Relaxed structures: Hf2BN

In Hf2BN, a fraction x of the Hf atoms was replaced by Sn. Every composition used one cell of 16 atoms with 8 of these sites, and the atoms and the lattice relaxed.

Hf2BN (P21/m), relaxed in PBEsol (VASP):
{"group": "P2_1/m", "cell": {"a": 3.304, "b": 3.151, "c": 9.392, "beta": 100.04}, "sites": [["B", "2e", 0.4756, 0.75, 0.9508], ["Hf", "2e", 0.0715, 0.75, 0.145], ["Hf", "2e", 0.308, 0.75, 0.6151], ["N", "2e", 0.1903, 0.75, 0.3809]]}

Sn2BN (P21/m), relaxed in PBEsol (VASP):
{"group": "P2_1/m", "cell": {"a": 3.334, "b": 3.176, "c": 11.946, "beta": 98.0}, "sites": [["B", "2e", 0.4953, 0.75, 0.9906], ["N", "2e", 0.2105, 0.25, 0.4209], ["Sn", "2e", 0.0803, 0.25, 0.1608], ["Sn", "2e", 0.3045, 0.25, 0.6094]]}
